Computed properties of AuZn2Ga (P4/mmm)

The starting structure is a calculated one from the Alexandria database (agm001136070).

Method
The geometry is from r2SCAN (our DFT code, 500 eV cutoff) under symmetry constraints. Values from the hybrid HSE06 (our DFT code) follow a separate relaxation.

Computing times, on virtual CPUs of a shared AMD EPYC server
Method | k-points | One run
r2SCAN (our DFT code) | 11×11×7 | 23 s on 1 CPU
r2SCAN (VASP) | 11×11×7 | not given
r2SCAN+SOC (our DFT code) | 11×11×7 | 40 s on 1 CPU
HSE06 (our DFT code) | 9×9×6 | 24 s on 4 CPUs
HISS (our DFT code) | 9×9×6 | 25 s on 4 CPUs
One run is the wall time to compute the 4-atom cell from scratch, at fixed geometry with those k-points, plus any analysis of its bands, orbitals and charges, which differs between methods.

The plasma energy is the unscreened one, from the bands' slopes on the Fermi surface, which was sampled on a fine grid of its own, and not on the k-mesh. It is not the plasmon's energy, which is shifted by transitions between bands. Among metals that have been measured, Drude fits to optical data mostly come within 10% of such values for simple and noble metals. They are up to about 40% lower for transition metals and their compounds, and lower still for strongly correlated ones. The mean over directions is a root mean square. Spin-orbit coupling can matter with Au: in tests on metals with 5d elements, it lowered the plasma energy by 5% typically and 17% at most. The product ρλ of resistivity and mean free path follows from the Fermi surface alone, which was sampled on a fine grid of its own, and not on the k-mesh. It assumes one mean free path λ for all electrons, and gives neither ρ nor λ by itself. The smaller it is, the less resistivity a thin film's or wire's surfaces add. As a guide to real films it is rough: among metals that have been measured, fits to resistivity against thickness match it for some, and are larger for most, at times tenfold. The mean over directions is a harmonic one. Spin-orbit coupling can matter with Au: in tests on W and Pt, it raised ρλ by 10 to 25%. HSE06 tends to make a metal's bands too wide and its moments too large, so a GGA is often nearer to measurement.

Properties
Property | Method and value
Formation energy (eV/atom) | r2SCAN gives −0.095, HSE06 gives −0.130
Volume per atom (Å³) | r2SCAN gives 15.96, HSE06 gives 16.22
Drude plasma energy (mean over directions), in eV | r2SCAN gives 7.91
Resistivity times mean free path, ρλ (mean over directions), in 10⁻¹⁶ Ω m² | r2SCAN gives 9.76

It has no band gap in r2SCAN. It has none in HSE06 or HISS either.

Stability
At 0 K, PBEsol in our DFT code finds an imaginary vibration in a supercell of 128 atoms, which may only come from too few k-points, though HSE06 finds no imaginary vibration at the zone centre.

Structure
data_AuZn2Ga
_symmetry_space_group_name_H-M 'P4/mmm'
_symmetry_Int_Tables_number 123
_cell_length_a 3.511
_cell_length_b 3.511
_cell_length_c 5.178
_cell_angle_alpha 90
_cell_angle_beta 90
_cell_angle_gamma 90
loop_
_atom_site_label
_atom_site_fract_x
_atom_site_fract_y
_atom_site_fract_z
Zn1 0.5 0.5 0.2505
Ga1 0 0 0.5
Au1 0 0 0